Relaxed structures: Mg2ScZn

In Mg2ScZn, every Mg atom was replaced by Al or Cd. Each began in the structure of Mg2ScZn, and the atoms and the lattice relaxed within its symmetry.

Mg2ScZn (F-43m), relaxed in LDA (Quantum ESPRESSO):
{"group": "F-43m", "cell": {"a": 6.637}, "sites": [["Mg", "4b", 0, 0, 0.5], ["Mg", "4c", 0.25, 0.25, 0.25], ["Sc", "4a", 0, 0, 0], ["Zn", "4d", 0.25, 0.25, 0.75]]}

Mg2ScZn (F-43m), relaxed in vdW-DF3-opt2 (Quantum ESPRESSO):
{"group": "F-43m", "cell": {"a": 6.755}, "sites": [["Mg", "4b", 0, 0, 0.5], ["Mg", "4c", 0.25, 0.25, 0.25], ["Sc", "4a", 0, 0, 0], ["Zn", "4d", 0.25, 0.25, 0.75]]}

Mg2ScZn (F-43m), relaxed in MS2 (GPAW):
{"group": "F-43m", "cell": {"a": 6.786}, "sites": [["Mg", "4b", 0, 0, 0.5], ["Mg", "4c", 0.25, 0.25, 0.25], ["Sc", "4a", 0, 0, 0], ["Zn", "4d", 0.25, 0.25, 0.75]]}

Al2ScZn (F-43m), unstable to distortion according to a learned potential, relaxed in PBEsol (our DFT code):
{"group": "F-43m", "cell": {"a": 6.459}, "sites": [["Al", "4b", 0, 0, 0.5], ["Al", "4c", 0.25, 0.25, 0.25], ["Sc", "4a", 0, 0, 0], ["Zn", "4d", 0.25, 0.25, 0.75]]}

Al2ScZn (F-43m), unstable to distortion according to a learned potential, relaxed in LDA (Quantum ESPRESSO):
{"group": "F-43m", "cell": {"a": 6.379}, "sites": [["Al", "4b", 0, 0, 0.5], ["Al", "4c", 0.25, 0.25, 0.25], ["Sc", "4a", 0, 0, 0], ["Zn", "4d", 0.25, 0.25, 0.75]]}

Al2ScZn (F-43m), unstable to distortion according to a learned potential, relaxed in vdW-DF3-opt2 (Quantum ESPRESSO):
{"group": "F-43m", "cell": {"a": 6.492}, "sites": [["Al", "4b", 0, 0, 0.5], ["Al", "4c", 0.25, 0.25, 0.25], ["Sc", "4a", 0, 0, 0], ["Zn", "4d", 0.25, 0.25, 0.75]]}

Al2ScZn (F-43m), unstable to distortion according to a learned potential, relaxed in MS2 (GPAW):
{"group": "F-43m", "cell": {"a": 6.492}, "sites": [["Al", "4b", 0, 0, 0.5], ["Al", "4c", 0.25, 0.25, 0.25], ["Sc", "4a", 0, 0, 0], ["Zn", "4d", 0.25, 0.25, 0.75]]}

Cd2ScZn (F-43m), relaxed in PBEsol (our DFT code):
{"group": "F-43m", "cell": {"a": 6.679}, "sites": [["Cd", "4b", 0, 0, 0.5], ["Cd", "4c", 0.25, 0.25, 0.25], ["Sc", "4a", 0, 0, 0], ["Zn", "4d", 0.25, 0.25, 0.75]]}

Cd2ScZn (F-43m), relaxed in LDA (Quantum ESPRESSO):
{"group": "F-43m", "cell": {"a": 6.573}, "sites": [["Cd", "4b", 0, 0, 0.5], ["Cd", "4c", 0.25, 0.25, 0.25], ["Sc", "4a", 0, 0, 0], ["Zn", "4d", 0.25, 0.25, 0.75]]}

Cd2ScZn (F-43m), relaxed in vdW-DF3-opt2 (Quantum ESPRESSO):
{"group": "F-43m", "cell": {"a": 6.729}, "sites": [["Cd", "4b", 0, 0, 0.5], ["Cd", "4c", 0.25, 0.25, 0.25], ["Sc", "4a", 0, 0, 0], ["Zn", "4d", 0.25, 0.25, 0.75]]}

Cd2ScZn (F-43m), relaxed in MS2 (GPAW):
{"group": "F-43m", "cell": {"a": 6.695}, "sites": [["Cd", "4b", 0, 0, 0.5], ["Cd", "4c", 0.25, 0.25, 0.25], ["Sc", "4a", 0, 0, 0], ["Zn", "4d", 0.25, 0.25, 0.75]]}

Al2ScZn (F-43m), held on the lattice of Mg2ScZn, relaxed in r2SCAN (our DFT code):
{"group": "F-43m", "cell": {"a": 6.792}, "sites": [["Al", "4b", 0, 0, 0.5], ["Al", "4c", 0.25, 0.25, 0.25], ["Sc", "4a", 0, 0, 0], ["Zn", "4d", 0.25, 0.25, 0.75]]}

Al2ScZn (F-43m), held on the lattice of Mg2ScZn, relaxed in PBEsol (our DFT code):
{"group": "F-43m", "cell": {"a": 6.747}, "sites": [["Al", "4b", 0, 0, 0.5], ["Al", "4c", 0.25, 0.25, 0.25], ["Sc", "4a", 0, 0, 0], ["Zn", "4d", 0.25, 0.25, 0.75]]}

Al2ScZn (F-43m), held on the lattice of Mg2ScZn, relaxed in LDA (Quantum ESPRESSO):
{"group": "F-43m", "cell": {"a": 6.637}, "sites": [["Al", "4b", 0, 0, 0.5], ["Al", "4c", 0.25, 0.25, 0.25], ["Sc", "4a", 0, 0, 0], ["Zn", "4d", 0.25, 0.25, 0.75]]}

Al2ScZn (F-43m), held on the lattice of Mg2ScZn, relaxed in vdW-DF3-opt2 (Quantum ESPRESSO):
{"group": "F-43m", "cell": {"a": 6.755}, "sites": [["Al", "4b", 0, 0, 0.5], ["Al", "4c", 0.25, 0.25, 0.25], ["Sc", "4a", 0, 0, 0], ["Zn", "4d", 0.25, 0.25, 0.75]]}

Al2ScZn (F-43m), held on the lattice of Mg2ScZn, relaxed in MS2 (GPAW):
{"group": "F-43m", "cell": {"a": 6.786}, "sites": [["Al", "4b", 0, 0, 0.5], ["Al", "4c", 0.25, 0.25, 0.25], ["Sc", "4a", 0, 0, 0], ["Zn", "4d", 0.25, 0.25, 0.75]]}
